ZrSn3O6 (P4/mmm)

This crystal was built from TiPb3O6 (P4/mmm; itself made from BaTiO3 by substitution) by replacing Pb by Sn, then replacing Ti by Zr.

Method
Structure relaxed by PBEsol in the program VASP. Also run on that structure: r2SCAN (VASP). Relaxed separately: the machine-learned potential SevenNet-0.

Computing times, on virtual CPUs of a shared server
Method | k-points | One run
PBEsol (VASP) | 7×7×4 | 1.7 min on 1 CPU
r2SCAN (VASP) | 7×7×4 | 5.6 min on 1 CPU
SevenNet-0 | n/a | under 1 s on 1 CPU
One run is the wall time to compute the 10-atom cell from scratch, at fixed geometry with those k-points, plus any analysis of its bands, orbitals and charges, which differs between methods.

A machine-learned potential finds that this structure, once disturbed, distorts and gains at least 109 meV per atom.

Structure
The crystal is tetragonal (P4/mmm). Its primitive cell in extended XYZ format, in Å:
10
Lattice="4.1105 0 0 0 4.1105 0 0 0 8.1339" pbc="T T T"
O 0 0 2.061
O 2.055 0 0
O 0 2.055 0
O 0 0 6.073
O 2.055 0 4.067
O 0 2.055 4.067
Zr 0 0 0
Sn 2.055 2.055 2.068
Sn 0 0 4.067
Sn 2.055 2.055 6.066

Zr has 6 O at 2.06 Å.

Properties
Property | Method and value
Band gap (eV) | PBEsol gives 1.72, r2SCAN gives 2.15
Formation energy (eV/atom) | PBEsol gives −1.897, SevenNet-0 gives −1.804
Volume per atom (Å³) | PBEsol gives 13.74, SevenNet-0 gives 14.35
Harmonic-mean electron mass (m_e) | PBEsol gives 0.246
Harmonic-mean hole mass (m_e) | PBEsol gives 0.39
Highest TO phonon at Γ (cm⁻¹) | PBEsol gives 765, SevenNet-0 gives 738

In PBEsol the gap is direct; the valence edge is mainly O p and Sn s; the conduction edge is mainly Sn p.

Stability
At 0 K, PBEsol finds it unstable, with imaginary vibration at the zone centre (down to 178i cm⁻¹).